Computed properties of MgSn3 (Cmmm)

This crystal was derived from MgIn3 (C2/m; itself made from In by substitution) by replacing In by Sn.

PBEsol: plane-wave DFT (Quantum ESPRESSO), gave the structure
SevenNet-0: machine-learned potential, relaxed for itself

Computing times, on virtual CPUs of a shared server
Method | k-points | One run
PBEsol (Quantum ESPRESSO) | 7×7×11 | 2.5 min on 4 CPUs
revTPSS (VASP) | 7×7×11 | not given
SevenNet-0 | n/a | under 1 s on 1 CPU
One run is the wall time to compute the 4-atom cell from scratch, at fixed geometry with those k-points, plus any analysis of its bands, orbitals and charges, which differs between methods.

The density of states is a broadened average over interpolated bands, and can be 20% or more from the value at the Fermi level itself. The Fermi velocity is from interpolated bands, which at times puts it 10 to 20% too low. A review of the runs doubts the density of states and mean Fermi velocity, as the k-mesh, or the interpolation on it, may be too coarse.

The crystal is orthorhombic (Cmmm). Its primitive cell in POSCAR format:
MgSn3
1.0
3.3091 -4.2727 0.0665
3.3091 4.2727 0.0665
-0.0711 0 3.5386
Mg Sn
1 3
Direct
0 0 0.5
0.5 0 0
0 0.5 0
0.5 0.5 0.5

At 0 K, SevenNet-0 finds it unstable, with imaginary vibration in a supercell of 64 atoms (down to 28i cm⁻¹).

Formation energy (eV/atom): PBEsol gives −0.078, SevenNet-0 gives −0.030
Volume per atom (Å³): PBEsol gives 25.03, SevenNet-0 gives 26.18
Bulk modulus (GPa): SevenNet-0 gives 41
Density of states at E_F (states/eV per atom): PBEsol gives 0.50
Mean Fermi velocity (10⁵ m/s): PBEsol gives 9.0

It has no band gap in PBEsol, and the states at the Fermi level are mainly Sn p.